Relaxed structures: CdCuF4

In CdCuF4, one Cu atom in 4 was replaced by Cr, Ag or Sb. All runs used one cell of 24 atoms, in which the atoms and the lattice relaxed.

CdCuF4 (I4/mcm), spin-polarized, relaxed in PBE:
{"group": "I4/mcm", "cell": {"a": 5.449, "c": 10.418}, "sites": [["Cd", "4a", 0, 0, 0.25], ["Cu", "4d", 0, 0.5, 0], ["F", "16l", 0.1795, 0.3205, 0.1281]]}

Cr substituting for Cu in CdCuF4 (I4/mcm), 1 in 4, spin-polarized, relaxed in PBE:
{"group": "Cmmm", "cell": {"a": 7.729, "b": 10.502, "c": 7.657}, "sites": [["Cd", "8m", 0.25, 0.25, 0.2535], ["Cr", "2a", 0, 0, 0], ["Cu", "2b", 0, 0.5, 0], ["Cu", "2c", 0, 0.5, 0.5], ["Cu", "2d", 0, 0, 0.5], ["F", "8n", 0, 0.1241, 0.3092], ["F", "8n", 0, 0.3698, 0.1807], ["F", "8p", 0.1811, 0.1272, 0], ["F", "8q", 0.1823, 0.3712, 0.5]]}

Ag substituting for Cu in CdCuF4 (I4/mcm), 1 in 4, spin-polarized, relaxed in PBE:
{"group": "Cmmm", "cell": {"a": 7.843, "b": 10.564, "c": 7.658}, "sites": [["Ag", "2a", 0, 0, 0], ["Cd", "8m", 0.25, 0.25, 0.2531], ["Cu", "2b", 0, 0.5, 0], ["Cu", "2c", 0, 0.5, 0.5], ["Cu", "2d", 0, 0, 0.5], ["F", "8n", 0, 0.1283, 0.3214], ["F", "8n", 0, 0.3728, 0.1818], ["F", "8p", 0.1953, 0.1348, 0], ["F", "8q", 0.1783, 0.3729, 0.5]]}
